Crystal record: MoReMnB2 (Pnnm)

The starting structure is that of Mo2OsB2 (Pnnm), with Os replaced by Mn, and the Mo on one of its sites replaced by Re.

VASP relaxed the atoms and the lattice in PBE, with PBE PAW potentials (B, Mn_pv, Mo_pv, Re), a 520 eV cutoff, Gaussian smearing of 0.1 eV and 4×3×9 k-points along the computed cell's own vectors. The spins are collinear and spin–orbit coupling is left out, so no moment has an orbital part. An atom's moment is the part within a sphere round it, so the atoms' moments needn't add up to the cell's. In a test, such moments on V to Ni lay typically 0.2 to 0.4 μB from measured ordered moments. In a test, a search of spin orders like the one below ended with antiparallel spins for three in four known antiferromagnets, and with parallel ones for seven in eight ferromagnets.

Computing times, on virtual CPUs of a shared server
Method | k-points | Work | Runs | Total CPU time
PBE (VASP) | 4×3×9 | 1 cell of 20 atoms, relaxed | 8 | 4 h
A total includes any relaxation, mostly from another method's geometry, and further runs for band edges, spin states, other properties or references, whose cells and meshes can differ.

The PBE formation energy is against the pure elements, each relaxed by the same method, and has no fitted corrections. In a test on known compounds, such values lay typically 0.05 eV per atom from measured enthalpies, and over 0.18 in one case of ten. It doesn't show whether the crystal is stable against other compounds.

The crystal is orthorhombic (Pnnm). Its 20-atom cell in extended XYZ format, in Å:
20
Lattice="7.213 0 0 0 9.4052 0 0 0 3.09" pbc="T T T"
B 0.843 4.306 1.545
B 6.37 5.099 1.545
B 2.764 9.008 0
B 4.449 0.397 0
B 0.829 2.424 1.545
B 6.384 6.981 1.545
B 2.777 7.127 0
B 4.436 2.279 0
Mn 4.43 3.753 1.545
Mn 2.783 5.652 1.545
Mn 6.39 8.456 0
Mn 0.823 0.949 0
Mo 4.246 8.127 1.545
Mo 2.967 1.278 1.545
Mo 6.574 3.425 0
Mo 0.639 5.981 0
Re 5.855 1.221 1.545
Re 1.359 8.184 1.545
Re 4.965 5.924 0
Re 2.248 3.481 0

Spin moments in μB, in the same order of atoms:
PBE: 0.00 0.00 0.00 0.00 0.03 −0.03 0.03 −0.03 1.90 −1.90 1.90 −1.90 0.01 −0.01 0.01 −0.01 −0.04 0.04 −0.04 0.04

Net spin moment of the 20-atom cell: PBE gives 0.00 μB
Formation energy: PBE gives −0.348 eV/atom
Volume: PBE gives 10.48 Å³ per atom

In PBE the state given has antiparallel spins that cancel, and no gap or one of under 0.1 eV. Its spins started with sizes of 4 μB on Mn. The crystal was first relaxed from a start with parallel spins, and two other patterns of signs were then tried at that geometry. The lower lay 62 meV per atom of Mn below the first state, so it was relaxed in its turn and is the one given. The first had parallel spins, with a net moment of 5.39 μB for this cell. An order that wasn't tried may lie lower. The relaxation kept the symmetry of the atoms and their starting spins. Any distortions of under 0.02 Å were then averaged out.